Relaxed structures: Cs2Na2PBr

The amount of Pb in Cs2Na2PBr was varied, by putting it in place of one Na atom in cells of 24 and 12 atoms. In each cell the atoms and the lattice relaxed.

Pb substituting for Na in Cs2Na2PBr (P4mm), 12.5% Pb, spin-polarized, relaxed in PBE (GPAW):
{"group": "Imm2", "cell": {"a": 9.886, "b": 10.305, "c": 17.973}, "sites": [["Br", "4d", 0, 0.2172, 0.1088], ["Br", "4d", 0, 0.2342, 0.6422], ["Cs", "4c", 0.2282, 0.5, 0.099], ["Cs", "4c", 0.2355, 0.5, 0.5596], ["Cs", "4d", 0, 0.2165, 0.4243], ["Cs", "4d", 0, 0.2719, 0.9127], ["Na", "2a", 0, 0, 0.2522], ["Na", "2a", 0, 0, 0.7765], ["Na", "2b", 0, 0.5, 0.7584], ["Na", "8e", 0.231, 0.2503, 0.2697], ["P", "4c", 0.2393, 0.5, 0.351], ["P", "4c", 0.248, 0, 0.3333], ["Pb", "2b", 0, 0.5, 0.2721]]}

Pb substituting for Na in Cs2Na2PBr (P4mm), 25% Pb, spin-polarized, relaxed in PBE (GPAW):
12
Lattice="-4.7324 5.0032 0 -4.7324 -5.0032 0 4.7324 0 11.6276" pbc="T T T"
Cs -4.843 0 3.123
Cs 0.111 0 3.123
Br -2.366 -2.401 4.162
Br -2.366 2.401 4.162
Cs -2.366 -2.329 7.781
Cs -2.366 2.329 7.781
P -4.541 0 9.609
P -0.192 0 9.609
Na 2.366 0 10.687
Na 0 -2.502 10.861
Na 0 2.502 10.861
Pb -2.366 0 11.26
